Sr2LaF8 (Immm)

The starting structure is a calculated one from the Alexandria database (agm003527848).

Method
Structure relaxed by r2SCAN in our DFT code. Also run on that structure: the hybrid HSE06 (our DFT code). Relaxed separately: PBEsol (our DFT code) and the machine-learned potential PET-MAD-S 1.6.

Computing times, on virtual CPUs of a shared AMD EPYC server
Method | k-points | One run
r2SCAN (our DFT code) | 7×7×7 | 73 s on 1 CPU
r2SCAN (VASP) | 7×7×7 | not given
PBEsol (our DFT code) | 7×7×7 | 37 s on 1 CPU
r2SCAN+SOC (our DFT code) | 7×7×7 | 2.2 min on 4 CPUs
HSE06 (our DFT code) | 7×7×7 | 44 s on 8 CPUs
PET-MAD-S 1.6 | n/a | under 1 s on 1 CPU
One run is the wall time to compute the 11-atom cell from scratch, at fixed geometry with those k-points, plus any analysis of its bands, orbitals and charges, which differs between methods.

HSE06 tends to make a metal's bands too wide and its moments too large, so a GGA is often nearer to measurement. The density of states is a broadened average over interpolated bands, and can be 20% or more from the value at the Fermi level itself.

Structure
The crystal is orthorhombic (Immm). Its primitive cell in extended XYZ format, in Å:
11
Lattice="-4.0714 0 0 0 6.1442 0 2.0357 -3.0721 -6.0753" pbc="T T T"
F -2.036 4.194 0
F -2.036 1.95 0
F 0 3.072 -4.617
F -2.036 0 -1.458
F -2.036 -1.459 -4.154
F 0 4.531 -1.922
F -2.036 1.459 -4.154
F 0 1.613 -1.922
Sr -2.036 3.072 -2.221
Sr 0 0 -3.854
La 0 0 0

Properties
Property | r2SCAN | HSE06 | PBEsol | PET-MAD-S 1.6
Formation energy (eV/atom) | −3.871 | n/a | −3.597 | −3.957
Volume per atom (Å³) | 13.82 | n/a | 13.63 | 13.48
Bulk modulus (GPa) | n/a | n/a | 70 | 82
Density of states within 0.4 eV of E_F (states/eV per atom) | 0.46 | 0.23 | 0.45 | n/a
Shear modulus (GPa) | n/a | n/a | 35 | 31
Debye temperature from elasticity (K) | n/a | n/a | 362 | 342
Highest phonon at Γ (cm⁻¹) | n/a | n/a | 379 | 414

It has no band gap in r2SCAN, and the states at the Fermi level are mainly F p. It has none in HSE06 either.

Stability
At 0 K, PBEsol finds no imaginary vibration at the zone centre.